Relaxed structures: HfZrO4

In HfZrO4, every Zr atom was replaced by Ti, Nb or Sn. Each began in the structure of HfZrO4, and the atoms and the lattice relaxed within its symmetry.

HfSnO4 (P2/c), relaxed in PBEsol (VASP):
{"group": "P2/c", "cell": {"a": 4.822, "b": 5.732, "c": 5.225, "beta": 91.01}, "sites": [["Hf", "2f", 0.5, 0.172, 0.25], ["O", "4g", 0.2287, 0.3915, 0.4238], ["O", "4g", 0.274, 0.1067, 0.9189], ["Sn", "2e", 0, 0.3323, 0.75]]}

HfTiO4 (Pc), held on the lattice of HfZrO4, relaxed in PBEsol (VASP):
{"group": "Pc", "cell": {"a": 5.027, "b": 5.23, "c": 5.048, "beta": 90.37}, "sites": [["Hf", "2a", 0.7207, 0.2214, 0.2331], ["O", "2a", 0.0562, 0.3895, 0.3974], ["O", "2a", 0.4991, 0.0749, 0.5457], ["O", "2a", 0.5192, 0.4395, 0.9525], ["O", "2a", 0.9667, 0.116, 0.8802], ["Ti", "2a", 0.2382, 0.2962, 0.7172]]}
